Computed properties of Y2Pt4InAl (P-3m1)

The starting structure is a calculated one from the Open Quantum Materials Database.

We optimised the atoms and lattice with plane-wave r2SCAN in our DFT code, keeping the symmetry. For comparison we relaxed it with PBEsol (our DFT code) and the machine-learned potential PET-MAD-S 1.6.

Computing times, on virtual CPUs of a shared AMD EPYC server
Method | k-points | One run
r2SCAN (our DFT code) | 10×10×4 | 65 s on 1 CPU
r2SCAN (VASP) | 10×10×4 | not given
PBEsol (our DFT code) | 10×10×4 | 45 s on 1 CPU
r2SCAN+SOC (our DFT code) | 10×10×4 | 61 s on 2 CPUs
OFR2 (VASP) | 10×10×4 | not given
HSE06 (our DFT code) | 10×10×4 | 49 s on 8 CPUs
PET-MAD-S 1.6 | n/a | under 1 s on 1 CPU
One run is the wall time to compute the 8-atom cell from scratch, at fixed geometry with those k-points, plus any analysis of its bands, orbitals and charges, which differs between methods.

The density of states is a broadened average over interpolated bands, and can be 20% or more from the value at the Fermi level itself.

The crystal is trigonal (P-3m1). Its primitive cell in extended XYZ format, in Å:
8
Lattice="2.2152 -3.8369 0 2.2152 3.8369 0 0 0 9.1533" pbc="T T T"
Al 0 0 4.577
Y 2.215 -1.279 2.323
Y 2.215 1.279 6.83
In 0 0 0
Pt 2.215 -1.279 5.309
Pt 2.215 1.279 3.844
Pt 2.215 -1.279 8.273
Pt 2.215 1.279 0.88

Property | Method and value
Formation energy (eV/atom) | r2SCAN gives −1.157, PBEsol gives −1.044, PET-MAD-S 1.6 gives −1.157
Volume per atom (Å³) | r2SCAN gives 19.45, PBEsol gives 19.03, PET-MAD-S 1.6 gives 19.50
Bulk modulus (GPa) | PBEsol gives 142, PET-MAD-S 1.6 gives 123
Density of states at E_F (states/eV per atom) | r2SCAN gives 0.51, PBEsol gives 0.52
Shear modulus (GPa) | PBEsol gives 44, PET-MAD-S 1.6 gives 46
Debye temperature from elasticity (K) | PBEsol gives 241, PET-MAD-S 1.6 gives 247
Highest phonon at Γ (cm⁻¹) | PBEsol gives 263, PET-MAD-S 1.6 gives 248

It has no band gap in r2SCAN. It has none in HSE06 either.

At 0 K, PBEsol finds no imaginary vibration at the zone centre.